Relaxed structures: SiO2

In SiO2, one Si atom in 16 was replaced by Be, Na or Re. All runs used one cell of 48 atoms, in which the atoms and the lattice relaxed.

Be substituting for Si in SiO2 (P42/mnm), 1 in 16, relaxed in r2SCAN:
{"group": "Fmmm", "cell": {"a": 10.664, "b": 11.811, "c": 11.878}, "sites": [["Be", "4a", 0, 0, 0], ["O", "8i", 0, 0, 0.1564], ["O", "8i", 0, 0, 0.3492], ["O", "16j", 0.25, 0.25, 0.098], ["O", "16m", 0, 0.2497, 0.0974], ["O", "16n", 0.2499, 0, 0.1535], ["O", "16o", 0.1253, 0.0977, 0.5], ["O", "16o", 0.1277, 0.0992, 0], ["O", "32p", 0.125, 0.1532, 0.2508], ["Si", "4b", 0, 0, 0.5], ["Si", "8c", 0, 0.25, 0.25], ["Si", "8f", 0.25, 0.25, 0.25], ["Si", "8g", 0.2459, 0, 0], ["Si", "16n", 0.1237, 0, 0.2494], ["Si", "16o", 0.1251, 0.2467, 0]]}

Be substituting for Si in SiO2 (P42/mnm), 1 in 16, relaxed in PBEsol:
{"group": "Fmmm", "cell": {"a": 10.7, "b": 11.835, "c": 11.901}, "sites": [["Be", "4a", 0, 0, 0], ["O", "8i", 0, 0, 0.1559], ["O", "8i", 0, 0, 0.3491], ["O", "16j", 0.25, 0.25, 0.098], ["O", "16m", 0, 0.2498, 0.0975], ["O", "16n", 0.25, 0, 0.3465], ["O", "16o", 0.1254, 0.0978, 0.5], ["O", "16o", 0.1272, 0.099, 0], ["O", "32p", 0.125, 0.1531, 0.2507], ["Si", "4b", 0, 0, 0.5], ["Si", "8c", 0, 0.25, 0.25], ["Si", "8f", 0.25, 0.25, 0.25], ["Si", "8g", 0.2459, 0, 0], ["Si", "16n", 0.1236, 0, 0.2492], ["Si", "16o", 0.1251, 0.2467, 0]]}

Be substituting for Si in SiO2 (P42/mnm), 1 in 16, relaxed in r2SCAN+D3(BJ):
{"group": "Fmmm", "cell": {"a": 10.646, "b": 11.776, "c": 11.84}, "sites": [["Be", "4a", 0, 0, 0], ["O", "8i", 0, 0, 0.1559], ["O", "8i", 0, 0, 0.3492], ["O", "16j", 0.25, 0.25, 0.0981], ["O", "16m", 0, 0.2497, 0.0976], ["O", "16n", 0.25, 0, 0.1533], ["O", "16o", 0.1253, 0.0979, 0.5], ["O", "16o", 0.1276, 0.0993, 0], ["O", "32p", 0.125, 0.153, 0.2507], ["Si", "4b", 0, 0, 0.5], ["Si", "8c", 0, 0.25, 0.25], ["Si", "8f", 0.25, 0.25, 0.25], ["Si", "8g", 0.2459, 0, 0], ["Si", "16n", 0.1236, 0, 0.2492], ["Si", "16o", 0.1251, 0.2469, 0]]}

Na substituting for Si in SiO2 (P42/mnm), 1 in 16, spin-polarized, relaxed in r2SCAN:
{"group": "Fmmm", "cell": {"a": 10.791, "b": 11.872, "c": 12.031}, "sites": [["Na", "4a", 0, 0, 0], ["O", "8i", 0, 0, 0.1683], ["O", "8i", 0, 0, 0.3542], ["O", "16j", 0.25, 0.25, 0.0986], ["O", "16m", 0, 0.247, 0.0964], ["O", "16n", 0.2498, 0, 0.154], ["O", "16o", 0.1229, 0.0978, 0.5], ["O", "16o", 0.1472, 0.1072, 0], ["O", "32p", 0.1255, 0.154, 0.2523], ["Si", "4b", 0, 0, 0.5], ["Si", "8c", 0, 0.25, 0.25], ["Si", "8f", 0.25, 0.25, 0.25], ["Si", "8g", 0.2484, 0, 0.5], ["Si", "16n", 0.1233, 0, 0.253], ["Si", "16o", 0.1247, 0.2498, 0.5]]}

Na substituting for Si in SiO2 (P42/mnm), 1 in 16, spin-polarized, relaxed in PBEsol:
{"group": "Fmmm", "cell": {"a": 10.827, "b": 11.898, "c": 12.057}, "sites": [["Na", "4a", 0, 0, 0], ["O", "8i", 0, 0, 0.1683], ["O", "8i", 0, 0, 0.3542], ["O", "16j", 0.25, 0.25, 0.0989], ["O", "16m", 0, 0.247, 0.0965], ["O", "16n", 0.2498, 0, 0.1542], ["O", "16o", 0.123, 0.0979, 0.5], ["O", "16o", 0.1468, 0.1067, 0], ["O", "32p", 0.1254, 0.1539, 0.2523], ["Si", "4b", 0, 0, 0.5], ["Si", "8c", 0, 0.25, 0.25], ["Si", "8f", 0.25, 0.25, 0.25], ["Si", "8g", 0.249, 0, 0.5], ["Si", "16n", 0.1234, 0, 0.2531], ["Si", "16o", 0.1252, 0.2494, 0]]}

Na substituting for Si in SiO2 (P42/mnm), 1 in 16, spin-polarized, relaxed in r2SCAN+D3(BJ):
{"group": "Fmmm", "cell": {"a": 10.772, "b": 11.839, "c": 11.993}, "sites": [["Na", "4a", 0, 0, 0], ["O", "8i", 0, 0, 0.168], ["O", "8i", 0, 0, 0.3542], ["O", "16j", 0.25, 0.25, 0.0987], ["O", "16m", 0, 0.247, 0.0965], ["O", "16n", 0.2498, 0, 0.1538], ["O", "16o", 0.1229, 0.0979, 0.5], ["O", "16o", 0.147, 0.1072, 0], ["O", "32p", 0.1256, 0.1539, 0.2523], ["Si", "4b", 0, 0, 0.5], ["Si", "8c", 0, 0.25, 0.25], ["Si", "8f", 0.25, 0.25, 0.25], ["Si", "8g", 0.2484, 0, 0.5], ["Si", "16n", 0.1233, 0, 0.2529], ["Si", "16o", 0.1247, 0.2498, 0.5]]}

Na substituting for Si in SiO2 (P42/mnm), 1 in 16, spin-polarized, relaxed in HSE06 (doubtful):
{"group": "Fmmm", "cell": {"a": 10.764, "b": 11.861, "c": 12.04}, "sites": [["Na", "4a", 0, 0, 0], ["O", "8i", 0, 0, 0.1687], ["O", "8i", 0, 0, 0.3543], ["O", "16j", 0.25, 0.25, 0.0975], ["O", "16m", 0, 0.2471, 0.096], ["O", "16n", 0.2498, 0, 0.1539], ["O", "16o", 0.1226, 0.0977, 0.5], ["O", "16o", 0.1491, 0.1086, 0], ["O", "32p", 0.1259, 0.1546, 0.2523], ["Si", "4b", 0, 0, 0.5], ["Si", "8c", 0, 0.25, 0.25], ["Si", "8f", 0.25, 0.25, 0.25], ["Si", "8g", 0.2468, 0, 0.5], ["Si", "16n", 0.1232, 0, 0.2531], ["Si", "16o", 0.1235, 0.2481, 0.5]]}

Re substituting for Si in SiO2 (P42/mnm), 1 in 16, spin-polarized, relaxed in r2SCAN:
{"group": "Fmmm", "cell": {"a": 10.839, "b": 11.873, "c": 11.931}, "sites": [["O", "8i", 0, 0, 0.1612], ["O", "8i", 0, 0, 0.3496], ["O", "16j", 0.25, 0.25, 0.0984], ["O", "16m", 0, 0.2473, 0.0963], ["O", "16n", 0.25, 0, 0.3463], ["O", "16o", 0.1224, 0.097, 0.5], ["O", "16o", 0.1415, 0.1023, 0], ["O", "32p", 0.1246, 0.153, 0.2511], ["Re", "4a", 0, 0, 0], ["Si", "4b", 0, 0, 0.5], ["Si", "8c", 0, 0.25, 0.25], ["Si", "8f", 0.25, 0.25, 0.25], ["Si", "8g", 0.2448, 0, 0.5], ["Si", "16n", 0.1264, 0, 0.2544], ["Si", "16o", 0.1263, 0.2495, 0.5]]}

Re substituting for Si in SiO2 (P42/mnm), 1 in 16, spin-polarized, relaxed in PBEsol:
{"group": "Fmmm", "cell": {"a": 10.872, "b": 11.898, "c": 11.949}, "sites": [["O", "8i", 0, 0, 0.1607], ["O", "8i", 0, 0, 0.3495], ["O", "16j", 0.25, 0.25, 0.0984], ["O", "16m", 0, 0.2475, 0.0964], ["O", "16n", 0.2498, 0, 0.1536], ["O", "16o", 0.1225, 0.097, 0.5], ["O", "16o", 0.1408, 0.1022, 0], ["O", "32p", 0.1246, 0.1529, 0.251], ["Re", "4a", 0, 0, 0], ["Si", "4b", 0, 0, 0.5], ["Si", "8c", 0, 0.25, 0.25], ["Si", "8f", 0.25, 0.25, 0.25], ["Si", "8g", 0.2451, 0, 0.5], ["Si", "16n", 0.1264, 0, 0.2543], ["Si", "16o", 0.1262, 0.2494, 0.5]]}

Re substituting for Si in SiO2 (P42/mnm), 1 in 16, spin-polarized, relaxed in r2SCAN+D3(BJ):
{"group": "Fmmm", "cell": {"a": 10.822, "b": 11.838, "c": 11.896}, "sites": [["O", "8i", 0, 0, 0.1613], ["O", "8i", 0, 0, 0.3498], ["O", "16j", 0.25, 0.25, 0.0986], ["O", "16m", 0, 0.2473, 0.0964], ["O", "16n", 0.25, 0, 0.1535], ["O", "16o", 0.1225, 0.0972, 0.5], ["O", "16o", 0.1416, 0.1025, 0], ["O", "32p", 0.1246, 0.1528, 0.2511], ["Re", "4a", 0, 0, 0], ["Si", "4b", 0, 0, 0.5], ["Si", "8c", 0, 0.25, 0.25], ["Si", "8f", 0.25, 0.25, 0.25], ["Si", "8g", 0.2448, 0, 0.5], ["Si", "16n", 0.1264, 0, 0.2545], ["Si", "16o", 0.1263, 0.2494, 0.5]]}

Re substituting for Si in SiO2 (P42/mnm), 1 in 16, spin-polarized, relaxed in HSE06:
{"group": "Fmmm", "cell": {"a": 10.807, "b": 11.858, "c": 11.914}, "sites": [["O", "8i", 0, 0, 0.161], ["O", "8i", 0, 0, 0.3494], ["O", "16j", 0.25, 0.25, 0.0983], ["O", "16m", 0, 0.2473, 0.0962], ["O", "16n", 0.25, 0, 0.1538], ["O", "16o", 0.1224, 0.097, 0.5], ["O", "16o", 0.1413, 0.1022, 0], ["O", "32p", 0.1246, 0.1531, 0.2511], ["Re", "4a", 0, 0, 0], ["Si", "4b", 0, 0, 0.5], ["Si", "8c", 0, 0.25, 0.25], ["Si", "8f", 0.25, 0.25, 0.25], ["Si", "8g", 0.2447, 0, 0.5], ["Si", "16n", 0.1264, 0, 0.2543], ["Si", "16o", 0.1264, 0.2496, 0.5]]}
